Relaxed structures: Pb3SnCd2Te6

In Pb3SnCd2Te6, every Te atom was replaced by S or Se. Each began in the structure of Pb3SnCd2Te6, and the atoms and the lattice relaxed within its symmetry.

Pb3SnCd2Te6 (P-3m1), relaxed in r2SCAN (VASP):
{"group": "P-3m1", "cell": {"a": 4.503, "c": 43.904}, "sites": [["Cd", "2c", 0, 0, 0.1216], ["Cd", "2c", 0, 0, 0.3738], ["Pb", "2d", "1/3", "2/3", 0.2037], ["Pb", "2d", "1/3", "2/3", 0.4561], ["Pb", "2d", "1/3", "2/3", 0.7085], ["Sn", "2d", "1/3", "2/3", 0.9585], ["Te", "1a", 0, 0, 0], ["Te", "1b", 0, 0, 0.5], ["Te", "2c", 0, 0, 0.2475], ["Te", "2d", "1/3", "2/3", 0.0834], ["Te", "2d", "1/3", "2/3", 0.3362], ["Te", "2d", "1/3", "2/3", 0.5887], ["Te", "2d", "1/3", "2/3", 0.8413]]}

Pb3SnCd2Te6 (P-3m1), relaxed in PBEsol (VASP):
{"group": "P-3m1", "cell": {"a": 4.448, "c": 43.157}, "sites": [["Cd", "2c", 0, 0, 0.1215], ["Cd", "2c", 0, 0, 0.3738], ["Pb", "2d", "1/3", "2/3", 0.2036], ["Pb", "2d", "1/3", "2/3", 0.456], ["Pb", "2d", "1/3", "2/3", 0.7085], ["Sn", "2d", "1/3", "2/3", 0.9584], ["Te", "1a", 0, 0, 0], ["Te", "1b", 0, 0, 0.5], ["Te", "2c", 0, 0, 0.2475], ["Te", "2d", "1/3", "2/3", 0.0836], ["Te", "2d", "1/3", "2/3", 0.3364], ["Te", "2d", "1/3", "2/3", 0.5889], ["Te", "2d", "1/3", "2/3", 0.8416]]}

Pb3SnCd2S6 (P-3m1), relaxed in PBEsol (VASP):
{"group": "P-3m1", "cell": {"a": 4.048, "c": 39.383}, "sites": [["Cd", "2c", 0, 0, 0.1214], ["Cd", "2c", 0, 0, 0.3738], ["Pb", "2d", "1/3", "2/3", 0.2031], ["Pb", "2d", "1/3", "2/3", 0.4555], ["Pb", "2d", "1/3", "2/3", 0.7079], ["S", "1a", 0, 0, 0], ["S", "1b", 0, 0, 0.5], ["S", "2c", 0, 0, 0.2475], ["S", "2d", "1/3", "2/3", 0.0845], ["S", "2d", "1/3", "2/3", 0.3373], ["S", "2d", "1/3", "2/3", 0.5898], ["S", "2d", "1/3", "2/3", 0.8424], ["Sn", "2d", "1/3", "2/3", 0.958]]}

Pb3SnCd2Se6 (P-3m1), relaxed in PBEsol (VASP):
{"group": "P-3m1", "cell": {"a": 4.199, "c": 40.784}, "sites": [["Cd", "2c", 0, 0, 0.1216], ["Cd", "2c", 0, 0, 0.3738], ["Pb", "2d", "1/3", "2/3", 0.2035], ["Pb", "2d", "1/3", "2/3", 0.4558], ["Pb", "2d", "1/3", "2/3", 0.7081], ["Se", "1a", 0, 0, 0], ["Se", "1b", 0, 0, 0.5], ["Se", "2c", 0, 0, 0.2477], ["Se", "2d", "1/3", "2/3", 0.0845], ["Se", "2d", "1/3", "2/3", 0.3372], ["Se", "2d", "1/3", "2/3", 0.5895], ["Se", "2d", "1/3", "2/3", 0.8419], ["Sn", "2d", "1/3", "2/3", 0.9581]]}
